Relaxed structures: Cu2CdGeS2Se2

In Cu2CdGeS2Se2, every Cd atom was replaced by Mg, Ca, Zn or Pb. Each began in the structure of Cu2CdGeS2Se2, and the atoms and the lattice relaxed within its symmetry.

Cu2CdGeS2Se2 (C2), relaxed in PBEsol (Quantum ESPRESSO):
{"group": "C2", "cell": {"a": 12.022, "b": 5.578, "c": 5.596, "beta": 116.99}, "sites": [["Cd", "2a", 0, 0.4963, 0], ["Cu", "4c", 0.2499, 0.4978, 0.7206], ["Ge", "2b", 0, 0.0152, 0.5], ["S", "4c", 0.1329, 0.2355, 0.4006], ["Se", "4c", 0.1403, 0.7747, 0.8692]]}

Cu2MgGeS2Se2 (C2), relaxed in PBEsol (Quantum ESPRESSO):
{"group": "C2", "cell": {"a": 11.94, "b": 5.545, "c": 5.563, "beta": 117.15}, "sites": [["Cu", "4c", 0.2498, 0.501, 0.7211], ["Ge", "2b", 0, 0.0147, 0.5], ["Mg", "2a", 0, 0.49, 0], ["S", "4c", 0.1305, 0.2402, 0.3952], ["Se", "4c", 0.137, 0.7703, 0.8718]]}

Cu2MgGeS2Se2 (C2), relaxed in r2SCAN (VASP):
{"group": "C2", "cell": {"a": 12.06, "b": 5.563, "c": 5.576, "beta": 116.97}, "sites": [["Cu", "4c", 0.2494, 0.5017, 0.7201], ["Ge", "2b", 0, 0.0142, 0.5], ["Mg", "2a", 0, 0.4901, 0], ["S", "4c", 0.1279, 0.2395, 0.3934], ["Se", "4c", 0.1343, 0.7705, 0.8694]]}

Cu2CaGeS2Se2 (C2), relaxed in PBEsol (Quantum ESPRESSO):
{"group": "C2", "cell": {"a": 11.221, "b": 5.959, "c": 5.985, "beta": 120.51}, "sites": [["Ca", "2a", 0, 0.4865, 0], ["Cu", "4c", 0.2498, 0.9975, 0.2762], ["Ge", "2b", 0, 0.0143, 0.5], ["S", "4c", 0.1413, 0.2247, 0.4244], ["Se", "4c", 0.1487, 0.7913, 0.8648]]}

Cu2CaGeS2Se2 (C2), relaxed in r2SCAN (VASP):
{"group": "C2", "cell": {"a": 11.253, "b": 6.036, "c": 6.058, "beta": 120.83}, "sites": [["Ca", "2a", 0, 0.4845, 0], ["Cu", "4c", 0.2496, 0.4993, 0.7236], ["Ge", "2b", 0, 0.0139, 0.5], ["S", "4c", 0.1405, 0.2223, 0.4272], ["Se", "4c", 0.1461, 0.793, 0.8617]]}

Cu2ZnGeS2Se2 (C2), relaxed in HSE06 (VASP):
{"group": "C2", "cell": {"a": 12.243, "b": 5.439, "c": 5.451, "beta": 116.01}, "sites": [["Cu", "4c", 0.2499, 0.5022, 0.7206], ["Ge", "2b", 0, 0.0141, 0.5], ["S", "4c", 0.1222, 0.245, 0.3816], ["Se", "4c", 0.1295, 0.7634, 0.8705], ["Zn", "2a", 0, 0.4923, 0]]}

Cu2ZnGeS2Se2 (C2), relaxed in PBEsol (Quantum ESPRESSO):
{"group": "C2", "cell": {"a": 12.042, "b": 5.39, "c": 5.407, "beta": 116.28}, "sites": [["Cu", "4c", 0.2498, 0.5022, 0.7199], ["Ge", "2b", 0, 0.0151, 0.5], ["S", "4c", 0.1267, 0.2495, 0.3812], ["Se", "4c", 0.1332, 0.7591, 0.8783], ["Zn", "2a", 0, 0.491, 0]]}

Cu2ZnGeS2Se2 (C2), relaxed in r2SCAN (VASP):
{"group": "C2", "cell": {"a": 12.155, "b": 5.417, "c": 5.434, "beta": 116.16}, "sites": [["Cu", "4c", 0.2497, 0.5021, 0.7193], ["Ge", "2b", 0, 0.0147, 0.5], ["S", "4c", 0.1248, 0.2477, 0.3812], ["Se", "4c", 0.1314, 0.7608, 0.875], ["Zn", "2a", 0, 0.4915, 0]]}

Cu2PbGeS2Se2 (C2), relaxed in PBEsol (Quantum ESPRESSO) (doubtful: it relaxed to a cell whose proportions differ from the given one's by over 8%):
{"group": "C2", "cell": {"a": 11.252, "b": 5.73, "c": 6.081, "beta": 117.46}, "sites": [["Cu", "4c", 0.2452, 0.0346, 0.2564], ["Ge", "2b", 0, 0.0034, 0.5], ["Pb", "2a", 0, 0.4175, 0], ["S", "4c", 0.1607, 0.2248, 0.4824], ["Se", "4c", 0.1323, 0.794, 0.8776]]}

Cu2PbGeS2Se2 (C2), relaxed in r2SCAN (VASP):
{"group": "C2", "cell": {"a": 11.287, "b": 5.976, "c": 6.135, "beta": 118.86}, "sites": [["Cu", "4c", 0.2491, 0.517, 0.7321], ["Ge", "2b", 0, 0.0088, 0.5], ["Pb", "2a", 0, 0.4533, 0], ["S", "4c", 0.1548, 0.218, 0.4652], ["Se", "4c", 0.1384, 0.7977, 0.8664]]}

Cu2PbGeS2Se2 (C2), held on the lattice of Cu2CdGeS2Se2, relaxed in HSE06 (VASP):
{"group": "C2", "cell": {"a": 12.179, "b": 5.653, "c": 5.667, "beta": 116.98}, "sites": [["Cu", "4c", 0.25, 0.976, 0.2851], ["Ge", "2b", 0, 0.0166, 0.5], ["Pb", "2a", 0, 0.5269, 0], ["S", "4c", 0.1306, 0.2156, 0.4006], ["Se", "4c", 0.1548, 0.8005, 0.844]]}

Cu2PbGeS2Se2 (C2), held on the lattice of Cu2CdGeS2Se2, relaxed in PBEsol (Quantum ESPRESSO):
{"group": "C2", "cell": {"a": 12.023, "b": 5.578, "c": 5.596, "beta": 116.99}, "sites": [["Cu", "4c", 0.2472, 0.9599, 0.285], ["Ge", "2b", 0, 0.0208, 0.5], ["Pb", "2a", 0, 0.5505, 0], ["S", "4c", 0.1314, 0.2189, 0.3853], ["Se", "4c", 0.1647, 0.7994, 0.8422]]}

Cu2PbGeS2Se2 (C2), held on the lattice of Cu2CdGeS2Se2, relaxed in r2SCAN (VASP):
{"group": "C2", "cell": {"a": 12.096, "b": 5.63, "c": 5.641, "beta": 117.03}, "sites": [["Cu", "4c", 0.2489, 0.9728, 0.2842], ["Ge", "2b", 0, 0.0176, 0.5], ["Pb", "2a", 0, 0.5316, 0], ["S", "4c", 0.133, 0.2167, 0.4001], ["Se", "4c", 0.1582, 0.7997, 0.8457]]}
